Relaxed structures: Na2MgC2O6

In Na2MgC2O6, every Na atom was replaced by Li, Rb or Ag. Each began in the structure of Na2MgC2O6, and the atoms and the lattice relaxed within its symmetry.

Na2MgC2O6 (R-3), relaxed in PBEsol (VASP):
{"group": "R-3", "cell": {"a": 4.949, "c": 16.253}, "sites": [["C", "6c", 0, 0, 0.4094], ["Mg", "3a", 0, 0, 0], ["Na", "6c", 0, 0, 0.1995], ["O", "18f", 0.0423, 0.5913, 0.2559]]}

Na2MgC2O6 (R-3), relaxed in LAK (VASP):
{"group": "R-3", "cell": {"a": 4.912, "c": 16.183}, "sites": [["C", "6c", 0, 0, 0.4097], ["Mg", "3a", 0, 0, 0], ["Na", "6c", 0, 0, 0.1951], ["O", "18f", 0.042, 0.5967, 0.2555]]}

Na2MgC2O6 (R-3), relaxed in LDA (CP2K):
{"group": "R-3", "cell": {"a": 4.879, "c": 16.037}, "sites": [["C", "6c", 0, 0, 0.4102], ["Mg", "3a", 0, 0, 0], ["Na", "6c", 0, 0, 0.1957], ["O", "18f", 0.0425, 0.6001, 0.255]]}

Ag2MgC2O6 (R-3), relaxed in LAK (VASP):
{"group": "R-3", "cell": {"a": 5.014, "c": 17.157}, "sites": [["Ag", "6c", 0, 0, 0.1995], ["C", "6c", 0, 0, 0.4032], ["Mg", "3a", 0, 0, 0], ["O", "18f", 0.0458, 0.4546, 0.2623]]}

Ag2MgC2O6 (R-3), relaxed in LDA (CP2K):
{"group": "R-3", "cell": {"a": 4.917, "c": 16.694}, "sites": [["Ag", "6c", 0, 0, 0.1961], ["C", "6c", 0, 0, 0.4045], ["Mg", "3a", 0, 0, 0], ["O", "18f", 0.0476, 0.609, 0.261]]}

Ag2MgC2O6 (R-3), held on the lattice of Na2MgC2O6, relaxed in PBEsol (VASP):
{"group": "R-3", "cell": {"a": 4.95, "c": 16.252}, "sites": [["Ag", "6c", 0, 0, 0.198], ["C", "6c", 0, 0, 0.405], ["Mg", "3a", 0, 0, 0], ["O", "18f", 0.0461, 0.6017, 0.2605]]}
